Relaxed structures: InAlSe3

In InAlSe3, every Al atom was replaced by Sc or Ga. Each began in the structure of InAlSe3, and the atoms and the lattice relaxed within its symmetry.

InGaSe3 (R-3c), held on the lattice of InAlSe3, relaxed in PBE (VASP):
{"group": "R-3c", "cell": {"a": 6.797, "c": 17.68}, "sites": [["Ga", "6b", 0, 0, 0], ["In", "6a", 0, 0, 0.25], ["Se", "18e", 0, 0.3789, 0.75]]}
